Relaxed structures: In3Ga2AlN6

One point defect at a time was put into In3Ga2AlN6: N vacancy (next to 4 In); In-on-Ga antisite (site 2 of 2). The perfect cell has 36 atoms. Its lattice was held, and the atoms relaxed.

In3Ga2AlN6 (P3m1), relaxed in PBEsol (VASP):
{"group": "P3m1", "cell": {"a": 3.338, "c": 16.451}, "sites": [["Al", "1a", 0, 0, 0.1703], ["Ga", "1a", 0, 0, 0.5028], ["Ga", "1b", "1/3", "2/3", 0.657], ["In", "1a", 0, 0, 0.825], ["In", "1b", "1/3", "2/3", 0.0062], ["In", "1b", "1/3", "2/3", 0.3353], ["N", "1a", 0, 0, 0.0568], ["N", "1a", 0, 0, 0.3859], ["N", "1a", 0, 0, 0.693], ["N", "1b", "1/3", "2/3", 0.2028], ["N", "1b", "1/3", "2/3", 0.5387], ["N", "1b", "1/3", "2/3", 0.8761]]}

A neutral N vacancy (next to 4 In) in In3Ga2AlN6 (P3m1), 36-atom cell, spin-polarized, relaxed in PBEsol (VASP):
{"group": "P31m", "cell": {"a": 5.782, "c": 16.451}, "sites": [["Al", "3c", 0, 0.334, 0.8292], ["Ga", "1a", 0, 0, 0.344], ["Ga", "2b", "1/3", "2/3", 0.3418], ["Ga", "3c", 0, 0.3338, 0.4968], ["In", "1a", 0, 0, 0.6643], ["In", "1a", 0, 0, 0.9913], ["In", "2b", "1/3", "2/3", 0.6643], ["In", "2b", "1/3", "2/3", 0.9957], ["In", "3c", 0, 0.3061, 0.1743], ["N", "1a", 0, 0, 0.4619], ["N", "1a", 0, 0, 0.7978], ["N", "2b", "1/3", "2/3", 0.127], ["N", "2b", "1/3", "2/3", 0.4605], ["N", "2b", "1/3", "2/3", 0.7973], ["N", "3c", 0, 0.3325, 0.3069], ["N", "3c", 0, 0.3336, 0.6139], ["N", "3c", 0, 0.3361, 0.9434]]}

A neutral In-on-Ga antisite (site 2 of 2) in In3Ga2AlN6 (P3m1), 36-atom cell, relaxed in PBEsol (VASP):
{"group": "P31m", "cell": {"a": 5.782, "c": 16.451}, "sites": [["Al", "1a", 0, 0, 0.8297], ["Al", "2b", "1/3", "2/3", 0.8315], ["Ga", "2b", "1/3", "2/3", 0.4968], ["Ga", "3c", 0, 0.6601, 0.3406], ["In", "1a", 0, 0, 0.1763], ["In", "1a", 0, 0, 0.4955], ["In", "2b", "1/3", "2/3", 0.1725], ["In", "3c", 0, 0.6611, 0.6672], ["In", "3c", 0, 0.6682, 0.9939], ["N", "1a", 0, 0, 0.3088], ["N", "1a", 0, 0, 0.6239], ["N", "1a", 0, 0, 0.9429], ["N", "2b", "1/3", "2/3", 0.3035], ["N", "2b", "1/3", "2/3", 0.6139], ["N", "2b", "1/3", "2/3", 0.9447], ["N", "3c", 0, 0.6411, 0.4579], ["N", "3c", 0, 0.6645, 0.7991], ["N", "3c", 0, 0.6694, 0.1235]]}
